Crystal record: LaCuPdAu (Pmmm)

This crystal was derived from LaRhPdAu (Pmmm) by replacing Rh by Cu.

How was it computed?
We optimised the atoms and lattice with plane-wave r2SCAN in our DFT code, keeping the symmetry. For comparison we relaxed it with PBEsol (our DFT code).

Computing times, on virtual CPUs of a shared AMD EPYC server
Method | k-points | One run
r2SCAN (our DFT code) | 10×9×9 | 47 s on 1 CPU
PBEsol (our DFT code) | 10×9×9 | 31 s on 1 CPU
TPSS (VASP) | 10×9×9 | not given
HSE06 (our DFT code) | 8×7×7 | 36 s on 4 CPUs
One run is the wall time to compute the 4-atom cell from scratch, at fixed geometry with those k-points, plus any analysis of its bands, orbitals and charges, which differs between methods.

The cell's proportions changed by 23% as it relaxed. A machine-learned potential finds that this structure, once disturbed, distorts and gains at least 165 meV per atom. The plasma energy is the unscreened one, from the bands' slopes on the Fermi surface, which was sampled on a fine grid of its own, and not on the k-mesh. It is not the plasmon's energy, which is shifted by transitions between bands. Among metals that have been measured, Drude fits to optical data mostly come within 10% of such values for simple and noble metals. They are up to about 40% lower for transition metals and their compounds, and lower still for strongly correlated ones. The mean over directions is a root mean square. Spin-orbit coupling can matter with Au: in tests on metals with 5d elements, it lowered the plasma energy by 5% typically and 17% at most. The product ρλ of resistivity and mean free path follows from the Fermi surface alone, which was sampled on a fine grid of its own, and not on the k-mesh. It assumes one mean free path λ for all electrons, and gives neither ρ nor λ by itself. The smaller it is, the less resistivity a thin film's or wire's surfaces add. As a guide to real films it is rough: among metals that have been measured, fits to resistivity against thickness match it for some, and are larger for most, at times tenfold. The mean over directions is a harmonic one. Spin-orbit coupling can matter with Au: in tests on W and Pt, it raised ρλ by 10 to 25%.

Where are the atoms?
{"space_group": "Pmmm (No. 47)", "abc_angstrom": [3.923, 4.289, 4.741], "angles": [90, 90, 90], "sites": [["Cu", "1g", 0, 0.5, 0.5], ["Pd", "1f", 0.5, 0.5, 0], ["La", "1a", 0, 0, 0], ["Au", "1d", 0.5, 0, 0.5]]}

What is known of its stability?
At 0 K, PBEsol finds it unstable against strain.

What does the calculation predict?
Property | Method and value
Formation energy (eV/atom) | r2SCAN gives −0.335, PBEsol gives −0.298
Volume per atom (Å³) | r2SCAN gives 19.94, PBEsol gives 19.13
Drude plasma energy (mean over directions), in eV | r2SCAN gives 4.93, PBEsol gives 4.80
Resistivity times mean free path, ρλ (mean over directions), in 10⁻¹⁶ Ω m² | r2SCAN gives 14.0, PBEsol gives 13.2

It has no band gap in r2SCAN. It has none in HSE06 either.